Relaxed structures: ZrO2

Biaxial strain was applied to ZrO2 in the (010) plane. Positive strain is tensile. The atoms and the rest of the lattice relaxed, so that the only stress is the imposed one.

ZrO2 (P21/c), relaxed in LDA (GPAW) (doubtful):
{"group": "P2_1/c", "cell": {"a": 5.062, "b": 5.159, "c": 5.225, "beta": 99.47}, "sites": [["O", "4e", 0.0717, 0.1601, 0.8381], ["O", "4e", 0.4479, 0.742, 0.9804], ["Zr", "4e", 0.2775, 0.0429, 0.2098]]}

ZrO2 (P21/c), -0.75% biaxial strain in the (010) plane, relaxed in LDA (GPAW):
{"group": "P2_1/c", "cell": {"a": 5.024, "b": 5.188, "c": 5.186, "beta": 99.48}, "sites": [["O", "4e", 0.0761, 0.151, 0.8301], ["O", "4e", 0.4461, 0.7409, 0.9821], ["Zr", "4e", 0.278, 0.0427, 0.21]]}

ZrO2 (P21/c), -1.5% biaxial strain in the (010) plane, relaxed in LDA (GPAW):
{"group": "P2_1/c", "cell": {"a": 4.986, "b": 5.215, "c": 5.147, "beta": 99.48}, "sites": [["O", "4e", 0.0794, 0.1445, 0.8241], ["O", "4e", 0.4445, 0.7401, 0.9834], ["Zr", "4e", 0.2785, 0.0425, 0.2105]]}

ZrO2 (P21/c), -2.25% biaxial strain in the (010) plane, relaxed in LDA (GPAW) (doubtful):
{"group": "P2_1/c", "cell": {"a": 4.948, "b": 5.243, "c": 5.108, "beta": 99.48}, "sites": [["O", "4e", 0.0828, 0.1384, 0.8182], ["O", "4e", 0.443, 0.7392, 0.9846], ["Zr", "4e", 0.2788, 0.0423, 0.211]]}

ZrO2 (P21/c), -2.25% biaxial strain in the (010) plane, other dimensions held, relaxed in LDA (GPAW) (doubtful):
{"group": "P2_1/c", "cell": {"a": 4.948, "b": 5.159, "c": 5.108, "beta": 99.48}, "sites": [["O", "4e", 0.0843, 0.1357, 0.8164], ["O", "4e", 0.4425, 0.7396, 0.9855], ["Zr", "4e", 0.2787, 0.0415, 0.2105]]}
